Hf2Zr3SiCN3 (Imm2)

This crystal was derived from Hf2Zr3C2N3 (Immm; itself made from ZrN by substitution) by replacing 50% of the C by Si in an ordered pattern.

How was it computed?
We optimised the atoms and lattice with plane-wave PBEsol in VASP, keeping the symmetry. For comparison we relaxed it with the machine-learned potential PET-MAD-S 1.6.

Computing times, on virtual CPUs of a shared server
Method | k-points | One run
PBEsol (VASP) | 9×9×9 | 2.9 min on 4 CPUs
PET-MAD-S 1.6 | n/a | under 1 s on 1 CPU
One run is the wall time to compute the 10-atom cell from scratch, at fixed geometry with those k-points, plus any analysis of its bands, orbitals and charges, which differs between methods.

The density of states is a broadened average over interpolated bands, and can be 20% or more from the value at the Fermi level itself. The formation energy's elemental references include diamond-cubic C.

What does the calculation predict?
Method | Formation energy (eV/atom) | Volume per atom (Å³) | Bulk modulus (GPa) | Density of states within 0.4 eV of E_F (states/eV per atom)
PBEsol | −1.319 | 13.21 | n/a | 0.31
PET-MAD-S 1.6 | −1.375 | 13.59 | 192 | n/a

It has no band gap in PBEsol, and the states at the Fermi level are mainly Zr d and Hf d.

What is known of its stability?
At 0 K, PET-MAD-S 1.6 finds no imaginary vibration in a supercell of 80 atoms.

Where are the atoms?
The crystal is orthorhombic (Imm2). Its primitive cell in POSCAR format:
Hf2Zr3SiCN3
1.0
-3.2748 0 0
0 4.7689 0
1.6374 -2.3844 -8.4556
Si C N Zr Hf
1 1 3 3 2
Direct
0.1017 0.1017 0.2034
0.8924 0.8924 0.7848
0.3029 0.3029 0.6058
0.7078 0.7078 0.4155
0.4953 0.4953 0.9907
0.098 0.598 0.1959
0.9023 0.4023 0.8046
0.4854 0.9854 0.9708
0.7157 0.2157 0.4313
0.2986 0.7986 0.5973